Relaxed structures: MnN

In MnN, one Mn atom in 16 was replaced by Nb, Ru or W. All runs used one cell of 32 atoms, in which the atoms and the lattice relaxed.

Nb substituting for Mn in MnN (Fm-3m), 1 in 16, spin-polarized, not the ground state, relaxed in r2SCAN:
{"group": "Im-3m", "cell": {"a": 8.437}, "sites": [["Mn", "6b", 0, 0, 0.5], ["Mn", "24h", 0, 0.2502, 0.2502], ["N", "8c", 0.25, 0.25, 0.25], ["N", "12d", 0, 0.25, 0.5], ["N", "12e", 0, 0, 0.2575], ["Nb", "2a", 0, 0, 0]]}

Nb substituting for Mn in MnN (Fm-3m), 1 in 16, spin-polarized, not the ground state, relaxed in PBEsol:
{"group": "Im-3m", "cell": {"a": 8.143}, "sites": [["Mn", "6b", 0, 0, 0.5], ["Mn", "24h", 0, 0.2524, 0.2524], ["N", "8c", 0.25, 0.25, 0.25], ["N", "12d", 0, 0.25, 0.5], ["N", "12e", 0, 0, 0.2593], ["Nb", "2a", 0, 0, 0]]}

Ru substituting for Mn in MnN (Fm-3m), 1 in 16, spin-polarized, not the ground state, relaxed in r2SCAN:
{"group": "Im-3m", "cell": {"a": 8.426}, "sites": [["Mn", "6b", 0, 0, 0.5], ["Mn", "24h", 0, 0.249, 0.249], ["N", "8c", 0.25, 0.25, 0.25], ["N", "12d", 0, 0.25, 0.5], ["N", "12e", 0, 0, 0.2556], ["Ru", "2a", 0, 0, 0]]}

Ru substituting for Mn in MnN (Fm-3m), 1 in 16, spin-polarized, not the ground state, relaxed in PBEsol:
{"group": "Im-3m", "cell": {"a": 8.123}, "sites": [["Mn", "6b", 0, 0, 0.5], ["Mn", "24h", 0, 0.2514, 0.2514], ["N", "8c", 0.25, 0.25, 0.25], ["N", "12d", 0, 0.25, 0.5], ["N", "12e", 0, 0, 0.257], ["Ru", "2a", 0, 0, 0]]}

W substituting for Mn in MnN (Fm-3m), 1 in 16, spin-polarized, not the ground state, relaxed in r2SCAN:
{"group": "Im-3m", "cell": {"a": 8.448}, "sites": [["Mn", "6b", 0, 0, 0.5], ["Mn", "24h", 0, 0.2502, 0.2502], ["N", "8c", 0.25, 0.25, 0.25], ["N", "12d", 0, 0.25, 0.5], ["N", "12e", 0, 0, 0.2506], ["W", "2a", 0, 0, 0]]}

W substituting for Mn in MnN (Fm-3m), 1 in 16, spin-polarized, not the ground state, relaxed in PBEsol:
{"group": "Im-3m", "cell": {"a": 8.128}, "sites": [["Mn", "6b", 0, 0, 0.5], ["Mn", "24h", 0, 0.253, 0.253], ["N", "8c", 0.25, 0.25, 0.25], ["N", "12d", 0, 0.25, 0.5], ["N", "12e", 0, 0, 0.2556], ["W", "2a", 0, 0, 0]]}
